Crystal record: Rb2KFeO3 (C2/m)

The starting structure is that of Rb3FeO3 (C2/m), with the Rb on one of its sites replaced by K.

VASP relaxed the atoms and the lattice in PBE+U, with PBE PAW potentials (O, K_sv, Fe_pv, Rb_sv), a 520 eV cutoff, Gaussian smearing of 0.05 eV, U = 5.3 eV on Fe d and 4×4×3 k-points along the computed cell's own vectors. r2SCAN was run once at that geometry, with no U, from the same starting spins. The spins are collinear and spin–orbit coupling is left out, so no moment has an orbital part. An atom's moment is the part within a sphere round it, so the atoms' moments needn't add up to the cell's. In a test, such moments on V to Ni lay typically 0.2 to 0.4 μB from measured ordered moments. In a test, a search of spin orders like the one below ended with antiparallel spins for three in four known antiferromagnets, and with parallel ones for seven in eight ferromagnets.

Computing times, on virtual CPUs of a shared Intel Xeon server
Method | k-points | Work | Runs | Total CPU time
PBE+U (VASP) | 4×4×3 | 1 cell of 14 atoms, relaxed | 9 | 2.5 h
r2SCAN (VASP) | 4×4×3 | 1 cell of 14 atoms, fixed geometry | 1 | 24 min
A total includes any relaxation, mostly from another method's geometry, and further runs for band edges, spin states, other properties or references, whose cells and meshes can differ.

The PBE+U formation energy is against the pure elements, each relaxed by the same method but with no U on Fe. It includes the fitted corrections of Wang et al. (2021) that the Materials Project uses: −0.687 eV for each O and −2.256 eV for each Fe. In a test on known compounds, such values lay typically 0.05 eV per atom from measured enthalpies, and over 0.18 in one case of ten. It doesn't show whether the crystal is stable against other compounds.

Net spin moment of the 14-atom cell: PBE+U gives 0.00 μB, r2SCAN gives 0.00 μB
Formation energy: PBE+U gives −1.613 eV/atom
Volume: PBE+U gives 20.55 Å³ per atom

In PBE+U the state given has antiparallel spins that cancel, and a gap at the computed k-points. Its spins started with sizes of 5 μB on Fe. The crystal was first relaxed from a start with parallel spins, and two other patterns of signs were then tried at that geometry. The lower lay 40 meV per atom of Fe below the first state, so it was relaxed in its turn and is the one given. The first had parallel spins, with a net moment of 10.00 μB for this cell. An order that wasn't tried may lie lower. The relaxation kept the symmetry of the atoms and their starting spins. Any distortions of under 0.02 Å were then averaged out.

The crystal is monoclinic (C2/m). Its 14-atom cell in extended XYZ format, in Å:
14
Lattice="3.6284 -5.7342 -0.0045 3.6284 5.7342 -0.0045 -1.6289 0 6.9164" pbc="T T T"
O 5.349 0 4.311
O 0.279 0 2.596
O 0.691 -1.554 5.408
O 4.937 1.554 1.5
O 0.691 1.554 5.408
O 4.937 -1.554 1.5
K 3.628 3.371 -0.004
K 3.628 -3.371 -0.004
Fe 5.583 0 2.354
Fe 0.045 0 4.554
Rb 2.814 2.651 3.454
Rb 2.814 -2.651 3.454
Rb 3.203 0 5.89
Rb 2.425 0 1.018

Spin moments in μB, in the same order of atoms:
PBE+U: 0.00 0.00 −0.17 0.17 −0.17 0.17 0.00 0.00 4.13 −4.13 0.00 0.00 0.00 0.00
r2SCAN: 0.00 0.00 −0.22 0.22 −0.22 0.22 0.00 0.00 3.89 −3.89 0.00 0.00 0.00 0.00